Relaxed structures: InGa2SbBi2

Biaxial strain was applied to InGa2SbBi2 in the (0001) plane. Positive strain is tensile. Indices refer to the conventional cell of the ordered crystal (P3m1). The atoms and the rest of the lattice relaxed, so that the only stress is the imposed one.

InGa2SbBi2 (P3m1), relaxed in r2SCAN+D3(BJ) (VASP):
{"group": "P3m1", "cell": {"a": 4.523, "c": 11.071}, "sites": [["Bi", "1a", 0, 0, 0.3249], ["Bi", "1b", "1/3", "2/3", 0.9975], ["Ga", "1b", "1/3", "2/3", 0.2446], ["Ga", "1c", "2/3", "1/3", 0.9174], ["In", "1a", 0, 0, 0.5875], ["Sb", "1c", "2/3", "1/3", 0.6781]]}

InGa2SbBi2 (P3m1), relaxed in vdW-DF-cx (SIESTA):
{"group": "P3m1", "cell": {"a": 4.574, "c": 11.179}, "sites": [["Bi", "1a", 0, 0, 0.3252], ["Bi", "1b", "1/3", "2/3", 0.9976], ["Ga", "1b", "1/3", "2/3", 0.2455], ["Ga", "1c", "2/3", "1/3", 0.9175], ["In", "1a", 0, 0, 0.5869], ["Sb", "1c", "2/3", "1/3", 0.6773]]}

InGa2SbBi2 (P3m1), -0.75% biaxial strain in the (0001) plane, relaxed in r2SCAN (VASP):
{"group": "P3m1", "cell": {"a": 4.51, "c": 11.162}, "sites": [["Bi", "1a", 0, 0, 0.3254], ["Bi", "1b", "1/3", "2/3", 0.9982], ["Ga", "1b", "1/3", "2/3", 0.2442], ["Ga", "1c", "2/3", "1/3", 0.9169], ["In", "1a", 0, 0, 0.5867], ["Sb", "1c", "2/3", "1/3", 0.6787]]}

InGa2SbBi2 (P3m1), -0.75% biaxial strain in the (0001) plane, relaxed in PBEsol (Quantum ESPRESSO):
{"group": "P3m1", "cell": {"a": 4.493, "c": 11.12}, "sites": [["Bi", "1a", 0, 0, 0.3254], ["Bi", "1b", "1/3", "2/3", 0.9981], ["Ga", "1b", "1/3", "2/3", 0.2445], ["Ga", "1c", "2/3", "1/3", 0.9169], ["In", "1a", 0, 0, 0.5864], ["Sb", "1c", "2/3", "1/3", 0.6787]]}

InGa2SbBi2 (P3m1), -0.75% biaxial strain in the (0001) plane, relaxed in r2SCAN+D3(BJ) (VASP):
{"group": "P3m1", "cell": {"a": 4.49, "c": 11.113}, "sites": [["Bi", "1a", 0, 0, 0.3254], ["Bi", "1b", "1/3", "2/3", 0.9981], ["Ga", "1b", "1/3", "2/3", 0.244], ["Ga", "1c", "2/3", "1/3", 0.917], ["In", "1a", 0, 0, 0.5867], ["Sb", "1c", "2/3", "1/3", 0.6788]]}

InGa2SbBi2 (P3m1), -0.75% biaxial strain in the (0001) plane, relaxed in vdW-DF-cx (SIESTA):
{"group": "P3m1", "cell": {"a": 4.542, "c": 11.231}, "sites": [["Bi", "1a", 0, 0, 0.3258], ["Bi", "1b", "1/3", "2/3", 0.9983], ["Ga", "1b", "1/3", "2/3", 0.2449], ["Ga", "1c", "2/3", "1/3", 0.9169], ["In", "1a", 0, 0, 0.5862], ["Sb", "1c", "2/3", "1/3", 0.678]]}

InGa2SbBi2 (P3m1), +0.75% biaxial strain in the (0001) plane, relaxed in r2SCAN (VASP):
{"group": "P3m1", "cell": {"a": 4.578, "c": 11.067}, "sites": [["Bi", "1a", 0, 0, 0.3242], ["Bi", "1b", "1/3", "2/3", 0.9969], ["Ga", "1b", "1/3", "2/3", 0.2455], ["Ga", "1c", "2/3", "1/3", 0.9181], ["In", "1a", 0, 0, 0.5881], ["Sb", "1c", "2/3", "1/3", 0.6773]]}

InGa2SbBi2 (P3m1), +0.75% biaxial strain in the (0001) plane, relaxed in PBEsol (Quantum ESPRESSO):
{"group": "P3m1", "cell": {"a": 4.561, "c": 11.015}, "sites": [["Bi", "1a", 0, 0, 0.3242], ["Bi", "1b", "1/3", "2/3", 0.9967], ["Ga", "1b", "1/3", "2/3", 0.2458], ["Ga", "1c", "2/3", "1/3", 0.9181], ["In", "1a", 0, 0, 0.5881], ["Sb", "1c", "2/3", "1/3", 0.6771]]}

InGa2SbBi2 (P3m1), +0.75% biaxial strain in the (0001) plane, relaxed in r2SCAN+D3(BJ) (VASP):
{"group": "P3m1", "cell": {"a": 4.557, "c": 11.02}, "sites": [["Bi", "1a", 0, 0, 0.3243], ["Bi", "1b", "1/3", "2/3", 0.9968], ["Ga", "1b", "1/3", "2/3", 0.2454], ["Ga", "1c", "2/3", "1/3", 0.9179], ["In", "1a", 0, 0, 0.5883], ["Sb", "1c", "2/3", "1/3", 0.6774]]}

InGa2SbBi2 (P3m1), +0.75% biaxial strain in the (0001) plane, relaxed in vdW-DF-cx (SIESTA):
{"group": "P3m1", "cell": {"a": 4.61, "c": 11.124}, "sites": [["Bi", "1a", 0, 0, 0.3245], ["Bi", "1b", "1/3", "2/3", 0.9968], ["Ga", "1b", "1/3", "2/3", 0.2462], ["Ga", "1c", "2/3", "1/3", 0.9182], ["In", "1a", 0, 0, 0.5878], ["Sb", "1c", "2/3", "1/3", 0.6765]]}

InGa2SbBi2 (P3m1), +1.5% biaxial strain in the (0001) plane, relaxed in r2SCAN (VASP):
{"group": "P3m1", "cell": {"a": 4.612, "c": 11.02}, "sites": [["Bi", "1a", 0, 0, 0.3236], ["Bi", "1b", "1/3", "2/3", 0.9963], ["Ga", "1b", "1/3", "2/3", 0.2461], ["Ga", "1c", "2/3", "1/3", 0.9186], ["In", "1a", 0, 0, 0.5888], ["Sb", "1c", "2/3", "1/3", 0.6765]]}

InGa2SbBi2 (P3m1), +1.5% biaxial strain in the (0001) plane, relaxed in PBEsol (Quantum ESPRESSO):
{"group": "P3m1", "cell": {"a": 4.594, "c": 10.966}, "sites": [["Bi", "1a", 0, 0, 0.3236], ["Bi", "1b", "1/3", "2/3", 0.9961], ["Ga", "1b", "1/3", "2/3", 0.2464], ["Ga", "1c", "2/3", "1/3", 0.9187], ["In", "1a", 0, 0, 0.5889], ["Sb", "1c", "2/3", "1/3", 0.6763]]}

InGa2SbBi2 (P3m1), +1.5% biaxial strain in the (0001) plane, relaxed in r2SCAN+D3(BJ) (VASP):
{"group": "P3m1", "cell": {"a": 4.591, "c": 10.966}, "sites": [["Bi", "1a", 0, 0, 0.3237], ["Bi", "1b", "1/3", "2/3", 0.9963], ["Ga", "1b", "1/3", "2/3", 0.2467], ["Ga", "1c", "2/3", "1/3", 0.9182], ["In", "1a", 0, 0, 0.5889], ["Sb", "1c", "2/3", "1/3", 0.6763]]}

InGa2SbBi2 (P3m1), +1.5% biaxial strain in the (0001) plane, relaxed in vdW-DF-cx (SIESTA):
{"group": "P3m1", "cell": {"a": 4.645, "c": 11.073}, "sites": [["Bi", "1a", 0, 0, 0.3239], ["Bi", "1b", "1/3", "2/3", 0.9962], ["Ga", "1b", "1/3", "2/3", 0.2469], ["Ga", "1c", "2/3", "1/3", 0.9188], ["In", "1a", 0, 0, 0.5886], ["Sb", "1c", "2/3", "1/3", 0.6757]]}

InGa2SbBi2 (P3m1), +1.5% biaxial strain in the (0001) plane, other dimensions held, relaxed in r2SCAN (VASP):
{"group": "P3m1", "cell": {"a": 4.612, "c": 11.116}, "sites": [["Bi", "1a", 0, 0, 0.3241], ["Bi", "1b", "1/3", "2/3", 0.9968], ["Ga", "1b", "1/3", "2/3", 0.2456], ["Ga", "1c", "2/3", "1/3", 0.918], ["In", "1a", 0, 0, 0.5885], ["Sb", "1c", "2/3", "1/3", 0.677]]}

InGa2SbBi2 (P3m1), +1.5% biaxial strain in the (0001) plane, other dimensions held, relaxed in PBEsol (Quantum ESPRESSO):
{"group": "P3m1", "cell": {"a": 4.594, "c": 11.066}, "sites": [["Bi", "1a", 0, 0, 0.3242], ["Bi", "1b", "1/3", "2/3", 0.9966], ["Ga", "1b", "1/3", "2/3", 0.2459], ["Ga", "1c", "2/3", "1/3", 0.9181], ["In", "1a", 0, 0, 0.5885], ["Sb", "1c", "2/3", "1/3", 0.6768]]}

InGa2SbBi2 (P3m1), +1.5% biaxial strain in the (0001) plane, other dimensions held, relaxed in r2SCAN+D3(BJ) (VASP):
{"group": "P3m1", "cell": {"a": 4.591, "c": 11.07}, "sites": [["Bi", "1a", 0, 0, 0.3243], ["Bi", "1b", "1/3", "2/3", 0.9967], ["Ga", "1b", "1/3", "2/3", 0.2455], ["Ga", "1c", "2/3", "1/3", 0.9178], ["In", "1a", 0, 0, 0.5886], ["Sb", "1c", "2/3", "1/3", 0.6771]]}

InGa2SbBi2 (P3m1), +1.5% biaxial strain in the (0001) plane, other dimensions held, relaxed in vdW-DF-cx (SIESTA):
{"group": "P3m1", "cell": {"a": 4.645, "c": 11.172}, "sites": [["Bi", "1a", 0, 0, 0.3245], ["Bi", "1b", "1/3", "2/3", 0.9966], ["Ga", "1b", "1/3", "2/3", 0.2463], ["Ga", "1c", "2/3", "1/3", 0.9182], ["In", "1a", 0, 0, 0.5882], ["Sb", "1c", "2/3", "1/3", 0.6762]]}
